Relaxed structures: RhTeBr

Sheets with different numbers of (0001) layers were taken from layered RhTeBr, stacked as in the bulk. Each sheet stands free in vacuum, and its atoms and in-plane lattice relaxed.

RhTeBr (P3m1), relaxed in r2SCAN+D3(BJ) (our DFT code):
{"group": "P3m1", "cell": {"a": 3.738, "c": 6.223}, "sites": [["Br", "1a", 0, 0, 0.7499], ["Rh", "1b", "1/3", "2/3", 0.0007], ["Te", "1c", "2/3", "1/3", 0.2246]]}

RhTeBr (P3m1), relaxed in rVV10 (Quantum ESPRESSO):
{"group": "P3m1", "cell": {"a": 3.854, "c": 6.014}, "sites": [["Br", "1a", 0, 0, 0.7396], ["Rh", "1b", "1/3", "2/3", 0.9998], ["Te", "1c", "2/3", "1/3", 0.2358]]}

RhTeBr (P3m1), relaxed in LDA+SOC (our DFT code):
{"group": "P3m1", "cell": {"a": 3.729, "c": 5.841}, "sites": [["Br", "1a", 0, 0, 0.746], ["Rh", "1b", "1/3", "2/3", 0.9975], ["Te", "1c", "2/3", "1/3", 0.2318]]}

A sheet of RhTeBr (P3m1), 1 layer, relaxed in r2SCAN+D3(BJ) (our DFT code):
3
Lattice="3.7349 0 0 -1.8675 3.2345 0 0 0 15.9848" pbc="T T F"
Br 0 2.156 6.516
Rh 0 0 8.07
Te 1.867 1.078 9.464

A sheet of RhTeBr (P3m1), 1 layer, relaxed in rVV10 (Quantum ESPRESSO):
3
Lattice="3.8297 0 0 -1.9148 3.3166 0 0 0 15.9848" pbc="T T F"
Br 0 2.211 6.502
Rh 0 0 8.061
Te 1.915 1.106 9.487

A sheet of RhTeBr (P3m1), 1 layer, relaxed in LDA+SOC (our DFT code):
3
Lattice="3.7037 0 0 -1.8518 3.2075 0 0 0 15.9848" pbc="T T F"
Br 0 2.138 6.576
Rh 0 0 8.05
Te 1.852 1.069 9.424

A sheet of RhTeBr (P3m1), 2 layers, relaxed in r2SCAN+D3(BJ) (our DFT code) (doubtful):
6
Lattice="3.7399 0 0 -1.87 3.2389 0 0 0 22.0001" pbc="T T F"
Br 0 2.159 6.381
Rh 0 0 7.932
Te 1.87 1.08 9.321
Br 0 2.159 12.678
Rh 0 0 14.22
Te 1.87 1.08 15.614

A sheet of RhTeBr (P3m1), 2 layers, relaxed in rVV10 (Quantum ESPRESSO):
6
Lattice="3.8436 0 0 -1.9218 3.3286 0 0 0 22.0001" pbc="T T F"
Br 0 2.219 6.465
Rh 0 0 8.02
Te 1.922 1.11 9.434
Br 0 2.219 12.573
Rh 0 0 14.115
Te 1.922 1.11 15.54

A sheet of RhTeBr (P3m1), 2 layers, relaxed in LDA+SOC (our DFT code):
6
Lattice="3.7192 0 0 -1.8596 3.221 0 0 0 22.0001" pbc="T T F"
Br 0 2.147 6.636
Rh 0 0 8.104
Te 1.86 1.074 9.467
Br 0 2.147 12.551
Rh 0 0 14.008
Te 1.86 1.074 15.38

A sheet of RhTeBr (P3m1), 3 layers, relaxed in r2SCAN+D3(BJ) (our DFT code):
9
Lattice="3.7418 0 0 -1.8709 3.2405 0 0 0 28.0154" pbc="T T F"
Br 0 2.16 6.26
Rh 0 0 7.811
Te 1.871 1.08 9.198
Br 0 2.16 12.54
Rh 0 0 14.081
Te 1.871 1.08 15.471
Br 0 2.16 18.818
Rh 0 0 20.358
Te 1.871 1.08 21.752

A sheet of RhTeBr (P3m1), 3 layers, relaxed in rVV10 (Quantum ESPRESSO):
9
Lattice="3.8494 0 0 -1.9247 3.3337 0 0 0 28.0154" pbc="T T F"
Br 0 2.222 6.457
Rh 0 0 8.012
Te 1.925 1.111 9.421
Br 0 2.222 12.521
Rh 0 0 14.069
Te 1.925 1.111 15.487
Br 0 2.222 18.603
Rh 0 0 20.146
Te 1.925 1.111 21.57

A sheet of RhTeBr (P3m1), 3 layers, relaxed in LDA+SOC (our DFT code):
9
Lattice="3.7252 0 0 -1.8626 3.2261 0 0 0 28.0154" pbc="T T F"
Br 0 2.151 6.717
Rh 0 0 8.181
Te 1.863 1.075 9.54
Br 0 2.151 12.603
Rh 0 0 14.062
Te 1.863 1.075 15.428
Br 0 2.151 18.494
Rh 0 0 19.947
Te 1.863 1.075 21.316

A sheet of RhTeBr (P3m1), 4 layers, relaxed in r2SCAN+D3(BJ) (our DFT code):
12
Lattice="3.7413 0 0 -1.8706 3.24 0 0 0 34.0307" pbc="T T F"
Br 0 2.16 6.153
Rh 0 0 7.707
Te 1.871 1.08 9.092
Br 0 2.16 12.41
Rh 0 0 13.956
Te 1.871 1.08 15.347
Br 0 2.16 18.67
Rh 0 0 20.217
Te 1.871 1.08 21.608
Br 0 2.16 24.943
Rh 0 0 26.488
Te 1.871 1.08 27.883

A sheet of RhTeBr (P3m1), 4 layers, relaxed in rVV10 (Quantum ESPRESSO):
12
Lattice="3.8522 0 0 -1.9261 3.3361 0 0 0 34.0307" pbc="T T F"
Br 0 2.224 6.493
Rh 0 0 8.049
Te 1.926 1.112 9.453
Br 0 2.224 12.507
Rh 0 0 14.058
Te 1.926 1.112 15.476
Br 0 2.224 18.542
Rh 0 0 20.096
Te 1.926 1.112 21.514
Br 0 2.224 24.59
Rh 0 0 26.137
Te 1.926 1.112 27.561

A sheet of RhTeBr (P3m1), 4 layers, relaxed in LDA+SOC (our DFT code):
12
Lattice="3.7268 0 0 -1.8634 3.2275 0 0 0 34.0307" pbc="T T F"
Br 0 2.152 6.822
Rh 0 0 8.287
Te 1.863 1.076 9.644
Br 0 2.152 12.662
Rh 0 0 14.123
Te 1.863 1.076 15.49
Br 0 2.152 18.538
Rh 0 0 20.001
Te 1.863 1.076 21.368
Br 0 2.152 24.42
Rh 0 0 25.875
Te 1.863 1.076 27.245
